Relaxed structures: Pb2TiNbO6

Biaxial strain was applied to Pb2TiNbO6 in the (001) plane. Positive strain is tensile. The atoms and the rest of the lattice relaxed, so that the only stress is the imposed one.

Pb2TiNbO6 (P4/mmm), -0.75% biaxial strain in the (001) plane, relaxed in PBE (VASP):
{"group": "P4/mmm", "cell": {"a": 4.0, "c": 8.104}, "sites": [["Nb", "1d", 0.5, 0.5, 0.5], ["O", "2e", 0, 0.5, 0.5], ["O", "2f", 0, 0.5, 0], ["O", "2h", 0.5, 0.5, 0.2485], ["Pb", "2g", 0, 0, 0.2315], ["Ti", "1c", 0.5, 0.5, 0]]}

Pb2TiNbO6 (P4/mmm), -1.5% biaxial strain in the (001) plane, relaxed in PBE (VASP):
{"group": "P4/mmm", "cell": {"a": 3.97, "c": 8.153}, "sites": [["Nb", "1d", 0.5, 0.5, 0.5], ["O", "2e", 0, 0.5, 0.5], ["O", "2f", 0, 0.5, 0], ["O", "2h", 0.5, 0.5, 0.2486], ["Pb", "2g", 0, 0, 0.2314], ["Ti", "1c", 0.5, 0.5, 0]]}

Pb2TiNbO6 (P4/mmm), -2.25% biaxial strain in the (001) plane, relaxed in PBE (VASP):
{"group": "P4/mmm", "cell": {"a": 3.939, "c": 8.204}, "sites": [["Nb", "1d", 0.5, 0.5, 0.5], ["O", "2e", 0, 0.5, 0.5], ["O", "2f", 0, 0.5, 0], ["O", "2h", 0.5, 0.5, 0.2487], ["Pb", "2g", 0, 0, 0.2314], ["Ti", "1c", 0.5, 0.5, 0]]}

Pb2TiNbO6 (P4/mmm), -2.25% biaxial strain in the (001) plane, other dimensions held, relaxed in PBE (VASP):
{"group": "P4/mmm", "cell": {"a": 3.939, "c": 8.057}, "sites": [["Nb", "1d", 0.5, 0.5, 0.5], ["O", "2e", 0, 0.5, 0.5], ["O", "2f", 0, 0.5, 0], ["O", "2h", 0.5, 0.5, 0.2481], ["Pb", "2g", 0, 0, 0.2322], ["Ti", "1c", 0.5, 0.5, 0]]}
